Crystal record: Mn3Cu2TeO8 (R-3m)

The starting structure is that of Li2Ni3TeO8 (C2/m), with Ni replaced by Mn, and Li replaced by Cu.

VASP relaxed the atoms and the lattice in PBE+U, with PBE PAW potentials (O, Mn_pv, Cu, Te), a 520 eV cutoff, Gaussian smearing of 0.05 eV, U = 3.9 eV on Mn d and 5×5×5 k-points along the computed cell's own vectors. r2SCAN was run once at that geometry, with no U, from the same starting spins. The spins are collinear and spin–orbit coupling is left out, so no moment has an orbital part. An atom's moment is the part within a sphere round it, so the atoms' moments needn't add up to the cell's. In a test, such moments on V to Ni lay typically 0.2 to 0.4 μB from measured ordered moments. In a test, a search of spin orders like the one below ended with antiparallel spins for three in four known antiferromagnets, and with parallel ones for seven in eight ferromagnets.

Computing times, on virtual CPUs of a shared Intel Xeon server
Method | k-points | Work | Runs | Total CPU time
PBE+U (VASP) | 5×5×5 | 1 cell of 14 atoms, relaxed | 8 | 2.4 h
r2SCAN (VASP) | 5×5×5 | 1 cell of 14 atoms, fixed geometry | 1 | 41 min
A total includes any relaxation, mostly from another method's geometry, and further runs for band edges, spin states, other properties or references, whose cells and meshes can differ.

In a metal, r2SCAN tends to overstate moments. The PBE+U formation energy is against the pure elements, each relaxed by the same method but with no U on Mn. It includes the fitted corrections of Wang et al. (2021) that the Materials Project uses: −0.687 eV for each O and −1.668 eV for each Mn. In a test on known compounds, such values lay typically 0.05 eV per atom from measured enthalpies, and over 0.18 in one case of ten. It doesn't show whether the crystal is stable against other compounds.

The crystal is trigonal (R-3m). Its 14-atom cell in POSCAR format:
Mn3Cu2TeO8
1.0
5.3281 -3.0763 0.0472
5.3281 3.0763 0.0472
-3.5982 0 5.1719
O Mn Cu Te
8 3 2 1
Direct
0.2698 0.2698 0.8093
0.7302 0.7302 0.1907
0.7244 0.273 0.2705
0.273 0.273 0.2705
0.273 0.7244 0.2705
0.727 0.2756 0.7295
0.727 0.727 0.7295
0.2756 0.727 0.7295
0.5 0 0
0.5 0.5 0
0 0.5 0
0.144 0.144 0.4319
0.856 0.856 0.5681
0.5 0.5 0.5

Spin moments in μB, in the same order of atoms:
PBE+U: −0.13 −0.13 0.02 0.02 0.02 0.02 0.02 0.02 4.37 4.37 4.37 −0.27 −0.27 0.03
r2SCAN: −0.06 −0.06 0.06 0.06 0.06 0.06 0.06 0.06 4.19 4.19 4.19 −0.21 −0.21 0.04

Net spin moment of the 14-atom cell: PBE+U gives 12.98 μB, r2SCAN gives 12.96 μB
Formation energy: PBE+U gives −1.560 eV/atom
Volume: PBE+U gives 12.18 Å³ per atom

In PBE+U the state given has parallel spins, and no gap or one of under 0.1 eV. Its spins started with sizes of 5 μB on Mn and 1 μB on Cu. The crystal was first relaxed from a start with parallel spins, and two other patterns of signs were then tried at that geometry. The first state is the one given. The nearest other had antiparallel spins that don't cancel, with a net moment of 4.16 μB for this cell, and lay 26 meV per atom of Mn above it. An order that wasn't tried may lie lower. The relaxation kept the symmetry of the atoms and their starting spins. Any distortions of under 0.02 Å were then averaged out. The crystal started in the space group C2/m and ended in R-3m.